Relaxed structures: BaCa2Mg2Sn2

In BaCa2Mg2Sn2, one Mg atom in 8 was replaced by Zn, Ag or Pb. All runs used one cell of 28 atoms, in which the atoms and the lattice relaxed.

BaCa2Mg2Sn2 (R-3m), relaxed in r2SCAN:
{"group": "R-3m", "cell": {"a": 5.084, "c": 29.2}, "sites": [["Ba", "3a", 0, 0, 0], ["Ca", "6c", 0, 0, 0.1384], ["Mg", "6c", 0, 0, 0.4333], ["Sn", "6c", 0, 0, 0.2527]]}

BaCa2Mg2Sn2 (R-3m), relaxed in HSE06:
{"group": "R-3m", "cell": {"a": 5.095, "c": 29.15}, "sites": [["Ba", "3a", 0, 0, 0], ["Ca", "6c", 0, 0, 0.1381], ["Mg", "6c", 0, 0, 0.433], ["Sn", "6c", 0, 0, 0.2531]]}

Zn substituting for Mg in BaCa2Mg2Sn2 (R-3m), 1 in 8, relaxed in r2SCAN:
{"group": "R3m", "cell": {"a": 10.12, "c": 29.21}, "sites": [["Ba", "3a", 0, 0, 0.501], ["Ba", "9b", 0.1761, 0.3521, 0.8332], ["Ca", "3a", 0, 0, 0.3578], ["Ca", "3a", 0, 0, 0.6403], ["Ca", "9b", 0.0018, 0.5009, 0.3666], ["Ca", "9b", 0.0311, 0.5156, 0.6387], ["Mg", "3a", 0, 0, 0.9022], ["Mg", "9b", 0.0039, 0.502, 0.0694], ["Mg", "9b", 0.0055, 0.5028, 0.9389], ["Sn", "3a", 0, 0, 0.2484], ["Sn", "3a", 0, 0, 0.7588], ["Sn", "9b", 0.0026, 0.5013, 0.2488], ["Sn", "9b", 0.0036, 0.5018, 0.7527], ["Zn", "3a", 0, 0, 0.0466]]}

Zn substituting for Mg in BaCa2Mg2Sn2 (R-3m), 1 in 8, relaxed in PBEsol:
{"group": "R3m", "cell": {"a": 10.05, "c": 28.515}, "sites": [["Ba", "3a", 0, 0, 0.501], ["Ba", "9b", 0.1791, 0.3582, 0.8335], ["Ca", "3a", 0, 0, 0.3579], ["Ca", "3a", 0, 0, 0.6393], ["Ca", "9b", 0.004, 0.502, 0.3672], ["Ca", "9b", 0.0413, 0.5207, 0.6371], ["Mg", "3a", 0, 0, 0.8909], ["Mg", "9b", 0.0036, 0.5018, 0.0728], ["Mg", "9b", 0.0065, 0.5032, 0.94], ["Sn", "3a", 0, 0, 0.2481], ["Sn", "3a", 0, 0, 0.7634], ["Sn", "9b", 0.004, 0.502, 0.2468], ["Sn", "9b", 0.0058, 0.5029, 0.7532], ["Zn", "3a", 0, 0, 0.0475]]}

Zn substituting for Mg in BaCa2Mg2Sn2 (R-3m), 1 in 8, relaxed in HSE06:
{"group": "R3m", "cell": {"a": 10.143, "c": 29.151}, "sites": [["Ba", "3a", 0, 0, 0.5009], ["Ba", "9b", 0.1778, 0.3556, 0.8333], ["Ca", "3a", 0, 0, 0.358], ["Ca", "3a", 0, 0, 0.639], ["Ca", "9b", 0.0054, 0.5027, 0.3668], ["Ca", "9b", 0.0364, 0.5182, 0.6378], ["Mg", "3a", 0, 0, 0.8963], ["Mg", "9b", 0.0041, 0.5021, 0.0713], ["Mg", "9b", 0.006, 0.503, 0.9397], ["Sn", "3a", 0, 0, 0.2487], ["Sn", "3a", 0, 0, 0.7614], ["Sn", "9b", 0.0029, 0.5014, 0.2478], ["Sn", "9b", 0.004, 0.502, 0.7528], ["Zn", "3a", 0, 0, 0.0475]]}

Ag substituting for Mg in BaCa2Mg2Sn2 (R-3m), 1 in 8, relaxed in r2SCAN:
{"group": "R3m", "cell": {"a": 10.155, "c": 29.171}, "sites": [["Ag", "3a", 0, 0, 0.0411], ["Ba", "3a", 0, 0, 0.4998], ["Ba", "9b", 0.1701, 0.3403, 0.8331], ["Ca", "3a", 0, 0, 0.3619], ["Ca", "3a", 0, 0, 0.6398], ["Ca", "9b", 0.0048, 0.5024, 0.6396], ["Ca", "9b", 0.1684, 0.3367, 0.6981], ["Mg", "3a", 0, 0, 0.9328], ["Mg", "9b", 0.0003, 0.5002, 0.9341], ["Mg", "9b", 0.0034, 0.5017, 0.0686], ["Sn", "3a", 0, 0, 0.2486], ["Sn", "3a", 0, 0, 0.7538], ["Sn", "9b", 0.0011, 0.5005, 0.2483], ["Sn", "9b", 0.0019, 0.501, 0.7524]]}

Ag substituting for Mg in BaCa2Mg2Sn2 (R-3m), 1 in 8, relaxed in PBEsol:
{"group": "R3m", "cell": {"a": 10.077, "c": 28.554}, "sites": [["Ag", "3a", 0, 0, 0.0439], ["Ba", "3a", 0, 0, 0.4998], ["Ba", "9b", 0.17, 0.34, 0.8332], ["Ca", "3a", 0, 0, 0.3625], ["Ca", "3a", 0, 0, 0.6389], ["Ca", "9b", 0.0045, 0.5023, 0.6391], ["Ca", "9b", 0.1679, 0.3358, 0.6981], ["Mg", "3a", 0, 0, 0.9316], ["Mg", "9b", 0.0004, 0.5002, 0.932], ["Mg", "9b", 0.003, 0.5015, 0.0709], ["Sn", "3a", 0, 0, 0.2479], ["Sn", "3a", 0, 0, 0.7549], ["Sn", "9b", 0.0008, 0.5004, 0.247], ["Sn", "9b", 0.0052, 0.5026, 0.7533]]}

Ag substituting for Mg in BaCa2Mg2Sn2 (R-3m), 1 in 8, relaxed in HSE06:
{"group": "R3m", "cell": {"a": 10.174, "c": 29.145}, "sites": [["Ag", "3a", 0, 0, 0.0447], ["Ba", "3a", 0, 0, 0.4996], ["Ba", "9b", 0.1701, 0.3401, 0.833], ["Ca", "3a", 0, 0, 0.3623], ["Ca", "3a", 0, 0, 0.639], ["Ca", "9b", 0.004, 0.502, 0.6391], ["Ca", "9b", 0.1677, 0.3355, 0.6979], ["Mg", "3a", 0, 0, 0.9326], ["Mg", "9b", 0.0001, 0.5001, 0.9333], ["Mg", "9b", 0.0035, 0.5018, 0.0695], ["Sn", "3a", 0, 0, 0.2484], ["Sn", "3a", 0, 0, 0.7539], ["Sn", "9b", 0.0008, 0.5004, 0.2477], ["Sn", "9b", 0.0024, 0.5012, 0.7526]]}

Pb substituting for Mg in BaCa2Mg2Sn2 (R-3m), 1 in 8, relaxed in r2SCAN:
{"group": "R3m", "cell": {"a": 10.275, "c": 28.947}, "sites": [["Ba", "3a", 0, 0, 0.4988], ["Ba", "9b", 0.0294, 0.5147, 0.5013], ["Ca", "3a", 0, 0, 0.3601], ["Ca", "3a", 0, 0, 0.6434], ["Ca", "9b", 0.1683, 0.3367, 0.9674], ["Ca", "9b", 0.183, 0.366, 0.6962], ["Mg", "3a", 0, 0, 0.1076], ["Mg", "9b", 0.1681, 0.3362, 0.2667], ["Mg", "9b", 0.169, 0.3381, 0.3933], ["Pb", "3a", 0, 0, 0.928], ["Sn", "3a", 0, 0, 0.2395], ["Sn", "3a", 0, 0, 0.7521], ["Sn", "9b", 0.0006, 0.5003, 0.7509], ["Sn", "9b", 0.0216, 0.5108, 0.2477]]}

Pb substituting for Mg in BaCa2Mg2Sn2 (R-3m), 1 in 8, relaxed in PBEsol:
{"group": "R3m", "cell": {"a": 10.206, "c": 28.237}, "sites": [["Ba", "3a", 0, 0, 0.4985], ["Ba", "9b", 0.0318, 0.5159, 0.5009], ["Ca", "3a", 0, 0, 0.3624], ["Ca", "3a", 0, 0, 0.6431], ["Ca", "9b", 0.1712, 0.3423, 0.9673], ["Ca", "9b", 0.1868, 0.3736, 0.697], ["Mg", "3a", 0, 0, 0.1141], ["Mg", "9b", 0.1679, 0.3359, 0.2629], ["Mg", "9b", 0.1699, 0.3398, 0.3928], ["Pb", "3a", 0, 0, 0.9308], ["Sn", "3a", 0, 0, 0.2365], ["Sn", "3a", 0, 0, 0.753], ["Sn", "9b", 0.0179, 0.509, 0.2466], ["Sn", "9b", 0.1673, 0.3346, 0.0863]]}

Pb substituting for Mg in BaCa2Mg2Sn2 (R-3m), 1 in 8, relaxed in HSE06:
{"group": "R3m", "cell": {"a": 10.304, "c": 28.869}, "sites": [["Ba", "3a", 0, 0, 0.5009], ["Ba", "9b", 0.183, 0.366, 0.8322], ["Ca", "3a", 0, 0, 0.3568], ["Ca", "3a", 0, 0, 0.6379], ["Ca", "9b", 0.0082, 0.5041, 0.3659], ["Ca", "9b", 0.039, 0.5195, 0.6366], ["Mg", "3a", 0, 0, 0.8874], ["Mg", "9b", 0.0032, 0.5016, 0.0685], ["Mg", "9b", 0.0057, 0.5029, 0.9412], ["Pb", "3a", 0, 0, 0.0713], ["Sn", "3a", 0, 0, 0.2482], ["Sn", "3a", 0, 0, 0.7629], ["Sn", "9b", 0.1668, 0.3335, 0.5814], ["Sn", "9b", 0.1765, 0.3531, 0.0857]]}
